Orthorhombic K4BrCl3 from first principles

This crystal was derived from AgCl (Cmc21) by replacing Ag by K, then replacing 25% of the Cl by Br in an ordered pattern.

Our DFT code relaxed the cell in r2SCAN, with our DFT code's soft PAW datasets, plane waves to 500 eV, Gaussian smearing of 0.02 eV. That geometry also served for the hybrid HSE06 (our DFT code). A copy was also relaxed with PBEsol (our DFT code) and the machine-learned potential PET-OMAD-S+D3(BJ).

Computing times, on virtual CPUs of a shared Intel Xeon server
Method | k-points | One run
r2SCAN (our DFT code) | 5×5×5 | 2.9 min on 1 CPU
PBEsol (our DFT code) | 5×5×5 | 1.7 min on 1 CPU
MS0 (VASP) | 5×5×5 | not given
HSE06 (our DFT code) | 3×3×3 | 2.2 min on 1 CPU
PET-OMAD-S+D3(BJ) | n/a | under 1 s on 1 CPU
One run is the wall time to compute the 8-atom cell from scratch, at fixed geometry with those k-points, plus any analysis of its bands, orbitals and charges, which differs between methods.

The formation energy's elemental references include the Br2 molecule.

Orthorhombic, Imm2 (No. 44), with a = 5.405 Å, b = 12.644 Å, c = 9.400 Å
Br 2a (0, 0, 0.335)
Cl 2b (0, 1/2, 0.333), 4d (0, 0.2496, 0.666)
K 4d (0, 0.2546, 1/3), 2b (1/2, 0, 0.158), 2a (0, 0, 0.675)

Property | Method and value
Band gap (eV) | r2SCAN gives 5.09, HSE06 gives 5.69, PBEsol gives 4.56
Formation energy (eV/atom) | r2SCAN gives −2.127, PBEsol gives −1.909, PET-OMAD-S+D3(BJ) gives −1.986
Volume per atom (Å³) | r2SCAN gives 40.15, PBEsol gives 39.10, PET-OMAD-S+D3(BJ) gives 37.03
Mean static permittivity | r2SCAN gives 3.7, PBEsol gives 4.0
Bulk modulus (GPa) | PBEsol gives 13
Harmonic-mean electron mass (m_e) | r2SCAN gives 0.519, PBEsol gives 0.502

In r2SCAN the gap is direct in this ordered cell; the valence edge is mainly Br p and Cl p.

A sample of this composition has been made, with a cell that fits Fm-3m (Cordero-Borboa et al., 2005).

At 0 K, r2SCAN finds no imaginary vibration at the zone centre, though PET-OMAD-S+D3(BJ) finds almost no stiffness against one strain. Its r2SCAN energy of mixing from KCl and KBr in the P63/mmc structure is +4 meV/atom.